Relaxed structures: Pb2TiSnO6

Biaxial strain was applied to Pb2TiSnO6 in the (001) plane. Positive strain is tensile. The atoms and the rest of the lattice relaxed, so that the only stress is the imposed one.

Pb2TiSnO6 (I4mm), relaxed in r2SCAN (VASP):
{"group": "I4mm", "cell": {"a": 5.676, "c": 8.098}, "sites": [["O", "2a", 0, 0, 0.0214], ["O", "2a", 0, 0, 0.5081], ["O", "8c", 0.2449, 0.2449, 0.2527], ["Pb", "4b", 0, 0.5, 0.0501], ["Sn", "2a", 0, 0, 0.7744], ["Ti", "2a", 0, 0, 0.2752]]}

Pb2TiSnO6 (I4mm), -0.8% biaxial strain in the (001) plane, relaxed in r2SCAN (VASP):
{"group": "I4mm", "cell": {"a": 5.631, "c": 8.173}, "sites": [["O", "2a", 0, 0, 0.0208], ["O", "2a", 0, 0, 0.5078], ["O", "8c", 0.2447, 0.2447, 0.252], ["Pb", "4b", 0, 0.5, 0.05], ["Sn", "2a", 0, 0, 0.7764], ["Ti", "2a", 0, 0, 0.2774]]}

Pb2TiSnO6 (I4mm), -0.8% biaxial strain in the (001) plane, relaxed in PBEsol (VASP):
{"group": "I4mm", "cell": {"a": 5.613, "c": 8.155}, "sites": [["O", "2a", 0, 0, 0.0217], ["O", "2a", 0, 0, 0.5077], ["O", "8c", 0.2441, 0.2441, 0.2515], ["Pb", "4b", 0, 0.5, 0.0501], ["Sn", "2a", 0, 0, 0.7767], ["Ti", "2a", 0, 0, 0.2779]]}

Pb2TiSnO6 (I4mm), +0.8% biaxial strain in the (001) plane, relaxed in r2SCAN (VASP):
{"group": "I4mm", "cell": {"a": 5.722, "c": 8.038}, "sites": [["O", "2a", 0, 0, 0.0218], ["O", "2a", 0, 0, 0.508], ["O", "8c", 0.245, 0.245, 0.2529], ["Pb", "4b", 0, 0.5, 0.0511], ["Sn", "2a", 0, 0, 0.7732], ["Ti", "2a", 0, 0, 0.2736]]}

Pb2TiSnO6 (I4mm), +0.8% biaxial strain in the (001) plane, relaxed in PBEsol (VASP):
{"group": "I4mm", "cell": {"a": 5.703, "c": 8.023}, "sites": [["O", "2a", 0, 0, 0.0226], ["O", "2a", 0, 0, 0.5077], ["O", "8c", 0.2444, 0.2444, 0.2523], ["Pb", "4b", 0, 0.5, 0.0515], ["Sn", "2a", 0, 0, 0.7737], ["Ti", "2a", 0, 0, 0.2741]]}

Pb2TiSnO6 (I4mm), +1.6% biaxial strain in the (001) plane, relaxed in r2SCAN (VASP):
{"group": "I4mm", "cell": {"a": 5.767, "c": 7.988}, "sites": [["O", "2a", 0, 0, 0.022], ["O", "2a", 0, 0, 0.5077], ["O", "8c", 0.2452, 0.2452, 0.2527], ["Pb", "4b", 0, 0.5, 0.0525], ["Sn", "2a", 0, 0, 0.7723], ["Ti", "2a", 0, 0, 0.2724]]}

Pb2TiSnO6 (I4mm), +1.6% biaxial strain in the (001) plane, relaxed in PBEsol (VASP):
{"group": "I4mm", "cell": {"a": 5.748, "c": 7.971}, "sites": [["O", "2a", 0, 0, 0.0228], ["O", "2a", 0, 0, 0.5074], ["O", "8c", 0.2445, 0.2445, 0.2522], ["Pb", "4b", 0, 0.5, 0.0529], ["Sn", "2a", 0, 0, 0.7727], ["Ti", "2a", 0, 0, 0.2728]]}

Pb2TiSnO6 (I4mm), +1.6% biaxial strain in the (001) plane, other dimensions held, relaxed in r2SCAN (VASP):
{"group": "I4mm", "cell": {"a": 5.767, "c": 8.095}, "sites": [["O", "2a", 0, 0, 0.0212], ["O", "2a", 0, 0, 0.5063], ["O", "8c", 0.2453, 0.2453, 0.2512], ["Pb", "4b", 0, 0.5, 0.055], ["Sn", "2a", 0, 0, 0.7737], ["Ti", "2a", 0, 0, 0.274]]}

Pb2TiSnO6 (I4mm), +1.6% biaxial strain in the (001) plane, other dimensions held, relaxed in PBEsol (VASP):
{"group": "I4mm", "cell": {"a": 5.748, "c": 8.082}, "sites": [["O", "2a", 0, 0, 0.022], ["O", "2a", 0, 0, 0.506], ["O", "8c", 0.2446, 0.2446, 0.2507], ["Pb", "4b", 0, 0.5, 0.0554], ["Sn", "2a", 0, 0, 0.7743], ["Ti", "2a", 0, 0, 0.2745]]}
